Relaxed structures: HfSnO4

Films of HfSnO4 were cut with (001) or (100) faces. Each has the bulk's composition, and bare surfaces. Indices refer to the conventional cell of the ordered crystal (P21/m). The in-plane lattice was held at the bulk's, and all atoms relaxed.

HfSnO4 (P21/m), relaxed in r2SCAN (VASP):
{"group": "P2_1/m", "cell": {"a": 5.996, "b": 3.449, "c": 7.185, "beta": 110.99}, "sites": [["Hf", "2e", 0.4719, 0.75, 0.2081], ["O", "2e", 0.0955, 0.75, 0.1759], ["O", "2e", 0.1677, 0.25, 0.597], ["O", "2e", 0.3326, 0.75, 0.901], ["O", "2e", 0.4089, 0.25, 0.3249], ["Sn", "2e", 0.0209, 0.25, 0.2926]]}

The (001) surface of HfSnO4 (P21/m), 13.6 Å film, relaxed in r2SCAN (VASP):
24
Lattice="5.9958 0 0 0 3.4484 0 0 0 25.2922" pbc="T T F"
O 3.41 0.862 6.757
O 0.041 2.586 7.05
Hf 2.207 2.586 7.551
Sn 5.184 0.862 7.855
O 1.411 0.862 8.288
O 3.872 2.586 8.728
O 5.348 0.862 9.957
O 1.755 2.586 10.45
Sn 4.01 2.586 10.764
Hf 1.054 0.862 11.212
O 3.226 0.862 11.513
O 5.651 2.586 12.005
O 1.131 0.862 13.287
O 3.556 2.586 13.78
Hf 5.728 2.586 14.08
Sn 2.772 0.862 14.529
O 5.027 0.862 14.842
O 1.434 2.586 15.335
O 2.91 0.862 16.564
O 5.371 2.586 17.004
Sn 1.598 2.586 17.437
Hf 4.575 0.862 17.742
O 0.745 0.862 18.242
O 3.372 2.586 18.535

The (001) surface of HfSnO4 (P21/m), 13.6 Å film, relaxed in PBE (Quantum ESPRESSO):
24
Lattice="6.0749 0 0 0 3.4839 0 0 0 25.2922" pbc="T T F"
O 3.518 0.871 6.679
O 0.084 2.613 6.995
Hf 2.292 2.613 7.48
Sn 5.299 0.871 7.793
O 1.487 0.871 8.201
O 3.932 2.613 8.69
O 5.459 0.871 9.914
O 1.782 2.613 10.449
Sn 4.081 2.613 10.733
Hf 1.084 0.871 11.2
O 3.284 0.871 11.477
O 5.722 2.613 12.002
O 1.149 0.871 13.29
O 3.587 2.613 13.815
Hf 5.787 2.613 14.092
Sn 2.79 0.871 14.559
O 5.09 0.871 14.843
O 1.413 2.613 15.379
O 2.94 0.871 16.602
O 5.384 2.613 17.092
Sn 1.572 2.613 17.499
Hf 4.58 0.871 17.812
O 0.713 0.871 18.297
O 3.353 2.613 18.613

The (100) surface of HfSnO4 (P21/m), 11.3 Å film, relaxed in r2SCAN (VASP):
24
Lattice="3.4484 0 0 0 7.1861 0 0 0 23.9748" pbc="T T F"
O 2.586 4.099 5.705
Hf 0.862 4.509 6.514
O 0.862 6.269 7.147
O 2.586 1.1 8.193
O 0.862 3.597 8.307
Sn 0.862 7.131 8.939
Sn 2.586 2.755 9.259
O 2.586 6.117 9.622
O 0.862 1.741 10.166
O 2.586 3.662 11.031
O 0.862 6.518 11.481
Hf 2.586 5.611 11.718
Hf 0.862 2.322 12.256
O 2.586 1.415 12.494
O 0.862 4.271 12.944
O 2.586 6.191 13.809
O 0.862 1.815 14.353
Sn 0.862 5.178 14.715
Sn 2.586 0.802 15.036
O 2.586 4.336 15.668
O 0.862 6.833 15.782
O 2.586 1.664 16.828
Hf 2.586 3.424 17.461
O 0.862 3.834 18.27

The (100) surface of HfSnO4 (P21/m), 11.3 Å film, relaxed in PBE (Quantum ESPRESSO):
24
Lattice="3.4839 0 0 0 7.2892 0 0 0 23.9748" pbc="T T F"
O 2.613 4.219 5.653
Hf 0.871 4.612 6.468
O 0.871 6.386 7.099
O 2.613 1.155 8.129
O 0.871 3.669 8.255
Sn 0.871 7.272 8.893
Sn 2.613 2.812 9.226
O 2.613 6.27 9.608
O 0.871 1.791 10.143
O 2.613 3.744 11.004
O 0.871 6.594 11.502
Hf 2.613 5.697 11.71
Hf 0.871 2.35 12.265
O 2.613 1.453 12.472
O 0.871 4.303 12.971
O 2.613 6.256 13.831
O 0.871 1.776 14.367
Sn 0.871 5.235 14.749
Sn 2.613 0.774 15.081
O 2.613 4.378 15.72
O 0.871 6.891 15.846
O 2.613 1.661 16.875
Hf 2.613 3.434 17.507
O 0.871 3.827 18.322
